Relaxed structures: Zr4S2Se5Te

In Zr4S2Se5Te, one Te atom in 4 was replaced by Cl, Br or Sb. All runs used one cell of 48 atoms, in which the atoms and the lattice relaxed.

Cl substituting for Te in Zr4S2Se5Te (P3m1), 1 in 4, relaxed in r2SCAN+D3(BJ):
{"group": "P3m1", "cell": {"a": 7.526, "c": 24.688}, "sites": [["Cl", "1a", 0, 0, 0.6973], ["S", "1c", "2/3", "1/3", 0.0639], ["S", "1c", "2/3", "1/3", 0.3063], ["S", "3d", 0.1667, 0.3334, 0.3063], ["S", "3d", 0.1667, 0.3334, 0.0639], ["Se", "1a", 0, 0, 0.1859], ["Se", "1a", 0, 0, 0.4278], ["Se", "1a", 0, 0, 0.9435], ["Se", "1c", "2/3", "1/3", 0.5557], ["Se", "1c", "2/3", "1/3", 0.8214], ["Se", "3d", 0, 0.5, 0.9435], ["Se", "3d", 0.0009, 0.5004, 0.4282], ["Se", "3d", 0.1656, 0.3312, 0.8209], ["Se", "3d", 0.1661, 0.3321, 0.5562], ["Se", "3d", 0.5, 0, 0.1859], ["Te", "3d", 0.5009, 0.0019, 0.6814], ["Zr", "1b", "1/3", "2/3", 0.0086], ["Zr", "1b", "1/3", "2/3", 0.2508], ["Zr", "1b", "1/3", "2/3", 0.4924], ["Zr", "1b", "1/3", "2/3", 0.7585], ["Zr", "3d", 0.3333, 0.1666, 0.0086], ["Zr", "3d", 0.3333, 0.1667, 0.4916], ["Zr", "3d", 0.3333, 0.1667, 0.2508], ["Zr", "3d", 0.337, 0.1685, 0.7588]]}

Cl substituting for Te in Zr4S2Se5Te (P3m1), 1 in 4, relaxed in rVV10:
{"group": "P3m1", "cell": {"a": 7.593, "c": 24.721}, "sites": [["Cl", "1a", 0, 0, 0.6966], ["S", "1c", "2/3", "1/3", 0.065], ["S", "1c", "2/3", "1/3", 0.307], ["S", "3d", 0.1667, 0.3334, 0.307], ["S", "3d", 0.1667, 0.3334, 0.065], ["Se", "1a", 0, 0, 0.1847], ["Se", "1a", 0, 0, 0.4263], ["Se", "1a", 0, 0, 0.9427], ["Se", "1c", "2/3", "1/3", 0.5565], ["Se", "1c", "2/3", "1/3", 0.8228], ["Se", "3d", 0, 0.5, 0.9426], ["Se", "3d", 0.0011, 0.5005, 0.4267], ["Se", "3d", 0.1657, 0.3313, 0.8222], ["Se", "3d", 0.1659, 0.3318, 0.5571], ["Se", "3d", 0.5, 0, 0.1847], ["Te", "3d", 0.5009, 0.0017, 0.6802], ["Zr", "1b", "1/3", "2/3", 0.0091], ["Zr", "1b", "1/3", "2/3", 0.251], ["Zr", "1b", "1/3", "2/3", 0.4922], ["Zr", "1b", "1/3", "2/3", 0.7588], ["Zr", "3d", 0.3333, 0.1666, 0.0092], ["Zr", "3d", 0.3333, 0.1667, 0.4913], ["Zr", "3d", 0.3333, 0.1667, 0.251], ["Zr", "3d", 0.3372, 0.1686, 0.7589]]}

Br substituting for Te in Zr4S2Se5Te (P3m1), 1 in 4, relaxed in r2SCAN+D3(BJ):
{"group": "P3m1", "cell": {"a": 7.536, "c": 24.68}, "sites": [["Br", "1a", 0, 0, 0.6901], ["S", "1c", "2/3", "1/3", 0.064], ["S", "1c", "2/3", "1/3", 0.3063], ["S", "3d", 0.1667, 0.3334, 0.3062], ["S", "3d", 0.1667, 0.3334, 0.064], ["Se", "1a", 0, 0, 0.186], ["Se", "1a", 0, 0, 0.4279], ["Se", "1a", 0, 0, 0.9438], ["Se", "1c", "2/3", "1/3", 0.5556], ["Se", "1c", "2/3", "1/3", 0.8223], ["Se", "3d", 0.0001, 0.5, 0.9438], ["Se", "3d", 0.0007, 0.5003, 0.4282], ["Se", "3d", 0.1654, 0.3308, 0.821], ["Se", "3d", 0.1663, 0.3325, 0.556], ["Se", "3d", 0.5, 0, 0.186], ["Te", "3d", 0.5008, 0.0017, 0.682], ["Zr", "1b", "1/3", "2/3", 0.0088], ["Zr", "1b", "1/3", "2/3", 0.2508], ["Zr", "1b", "1/3", "2/3", 0.4921], ["Zr", "1b", "1/3", "2/3", 0.7589], ["Zr", "3d", 0.3333, 0.1666, 0.0088], ["Zr", "3d", 0.3333, 0.1667, 0.2508], ["Zr", "3d", 0.3334, 0.1667, 0.4916], ["Zr", "3d", 0.3386, 0.1693, 0.7594]]}

Br substituting for Te in Zr4S2Se5Te (P3m1), 1 in 4, relaxed in rVV10:
{"group": "P3m1", "cell": {"a": 7.603, "c": 24.718}, "sites": [["Br", "1a", 0, 0, 0.689], ["S", "1c", "2/3", "1/3", 0.0651], ["S", "1c", "2/3", "1/3", 0.307], ["S", "3d", 0.1667, 0.3334, 0.307], ["S", "3d", 0.1667, 0.3334, 0.0651], ["Se", "1a", 0, 0, 0.1848], ["Se", "1a", 0, 0, 0.4264], ["Se", "1a", 0, 0, 0.9429], ["Se", "1c", "2/3", "1/3", 0.5565], ["Se", "1c", "2/3", "1/3", 0.8236], ["Se", "3d", 0.0001, 0.5, 0.9429], ["Se", "3d", 0.0008, 0.5004, 0.4267], ["Se", "3d", 0.1654, 0.3308, 0.8223], ["Se", "3d", 0.1662, 0.3323, 0.557], ["Se", "3d", 0.5, 0, 0.1848], ["Te", "3d", 0.5007, 0.0015, 0.6807], ["Zr", "1b", "1/3", "2/3", 0.0094], ["Zr", "1b", "1/3", "2/3", 0.2511], ["Zr", "1b", "1/3", "2/3", 0.4919], ["Zr", "1b", "1/3", "2/3", 0.7592], ["Zr", "3d", 0.3333, 0.1666, 0.0094], ["Zr", "3d", 0.3333, 0.1667, 0.2511], ["Zr", "3d", 0.3334, 0.1667, 0.4913], ["Zr", "3d", 0.3388, 0.1694, 0.7595]]}

Sb substituting for Te in Zr4S2Se5Te (P3m1), 1 in 4, relaxed in r2SCAN+D3(BJ):
{"group": "P3m1", "cell": {"a": 7.529, "c": 24.771}, "sites": [["S", "1c", "2/3", "1/3", 0.0645], ["S", "1c", "2/3", "1/3", 0.306], ["S", "3d", 0.1666, 0.3332, 0.0646], ["S", "3d", "1/6", 0.3333, 0.306], ["Sb", "1a", 0, 0, 0.6792], ["Se", "1a", 0, 0, 0.1861], ["Se", "1a", 0, 0, 0.4274], ["Se", "1a", 0, 0, 0.9446], ["Se", "1c", "2/3", "1/3", 0.5547], ["Se", "1c", "2/3", "1/3", 0.8223], ["Se", "3d", 0, 0.5, 0.1861], ["Se", "3d", 0.0001, 0.5, 0.9447], ["Se", "3d", 0.0006, 0.5003, 0.4275], ["Se", "3d", 0.1661, 0.3323, 0.5548], ["Se", "3d", 0.1673, 0.3346, 0.8224], ["Te", "3d", 0.0006, 0.5003, 0.6827], ["Zr", "1b", "1/3", "2/3", 0.0094], ["Zr", "1b", "1/3", "2/3", 0.2508], ["Zr", "1b", "1/3", "2/3", 0.4917], ["Zr", "1b", "1/3", "2/3", 0.7604], ["Zr", "3d", 0.332, 0.166, 0.7611], ["Zr", "3d", 0.3333, 0.1667, 0.2508], ["Zr", "3d", 0.3333, 0.1667, 0.0094], ["Zr", "3d", 0.3335, 0.1667, 0.4909]]}

Sb substituting for Te in Zr4S2Se5Te (P3m1), 1 in 4, relaxed in rVV10:
{"group": "P3m1", "cell": {"a": 7.593, "c": 24.824}, "sites": [["S", "1c", "2/3", "1/3", 0.0657], ["S", "1c", "2/3", "1/3", 0.3067], ["S", "3d", 0.1666, 0.3332, 0.0657], ["S", "3d", 0.1667, 0.3333, 0.3067], ["Sb", "1a", 0, 0, 0.6775], ["Se", "1a", 0, 0, 0.1849], ["Se", "1a", 0, 0, 0.4257], ["Se", "1a", 0, 0, 0.9439], ["Se", "1c", "2/3", "1/3", 0.5555], ["Se", "1c", "2/3", "1/3", 0.824], ["Se", "3d", 0.0001, 0.5001, 0.9439], ["Se", "3d", 0.0006, 0.5003, 0.4258], ["Se", "3d", 0.1661, 0.3322, 0.5556], ["Se", "3d", 0.1672, 0.3343, 0.8239], ["Se", "3d", 0.5, 0, 0.1849], ["Te", "3d", 0.0004, 0.5002, 0.6816], ["Zr", "1b", "1/3", "2/3", 0.0102], ["Zr", "1b", "1/3", "2/3", 0.2509], ["Zr", "1b", "1/3", "2/3", 0.4912], ["Zr", "1b", "1/3", "2/3", 0.7609], ["Zr", "3d", 0.3326, 0.1663, 0.7615], ["Zr", "3d", 0.3333, 0.1667, 0.251], ["Zr", "3d", 0.3334, 0.1667, 0.0101], ["Zr", "3d", 0.3336, 0.1668, 0.4903]]}
